Crystal record: HfRh3Ge2 (P63/mmc)

The starting structure is a calculated one from the Alexandria database (agm002339367).

How was it computed?
Our DFT code relaxed the cell in r2SCAN, with our DFT code's soft PAW datasets, plane waves to 500 eV, Gaussian smearing of 0.1 eV. That geometry also served for the hybrid HSE06 (our DFT code). A copy was also relaxed with PBEsol (our DFT code) and the machine-learned potential PET-MAD-S 1.6.

Computing times, on virtual CPUs of a shared AMD EPYC server
Method | k-points | One run
r2SCAN (our DFT code) | 9×9×3 | 44 s on 1 CPU
r2SCAN (VASP) | 9×9×3 | not given
PBEsol (our DFT code) | 9×9×3 | 24 s on 1 CPU
r2SCAN+SOC (our DFT code) | 9×9×3 | 70 s on 2 CPUs
mTASK (VASP) | 9×9×3 | not given
HSE06 (our DFT code) | 9×9×3 | 36 s on 12 CPUs
PET-MAD-S 1.6 | n/a | under 1 s on 1 CPU
One run is the wall time to compute the 12-atom cell from scratch, at fixed geometry with those k-points, plus any analysis of its bands, orbitals and charges, which differs between methods.

HSE06 tends to make a metal's bands too wide and its moments too large, so a GGA is often nearer to measurement. The density of states is a broadened average over interpolated bands, and can be 20% or more from the value at the Fermi level itself.

What does the calculation predict?
Property | r2SCAN | HSE06 | PBEsol | PET-MAD-S 1.6
Formation energy (eV/atom) | −0.785 | n/a | −0.795 | −0.789
Volume per atom (Å³) | 15.14 | n/a | 14.92 | 15.17
Bulk modulus (GPa) | n/a | n/a | 212 | 181
Density of states within 0.4 eV of E_F (states/eV per atom) | 0.30 | 0.22 | 0.33 | n/a
Shear modulus (GPa) | n/a | n/a | 78 | 68
Debye temperature from elasticity (K) | n/a | n/a | 351 | 328

It has no band gap in r2SCAN. It has none in HSE06 either.

What is known of its stability?
At 0 K, PBEsol finds no imaginary vibration at the zone centre.

Where are the atoms?
The crystal is hexagonal (P63/mmc). Its primitive cell in fractional coordinates:
a, b, c = 4.243, 4.243, 11.65 Å; α, β, γ = 90°, 90°, 120°
Ge 0.3333 0.6667 0.5933
Ge 0.6667 0.3333 0.4067
Ge 0.6667 0.3333 0.0933
Ge 0.3333 0.6667 0.9067
Rh 0 0 0
Rh 0 0 0.5
Rh 0.3333 0.6667 0.1262
Rh 0.6667 0.3333 0.8738
Rh 0.6667 0.3333 0.6262
Rh 0.3333 0.6667 0.3738
Hf 0 0 0.25
Hf 0 0 0.75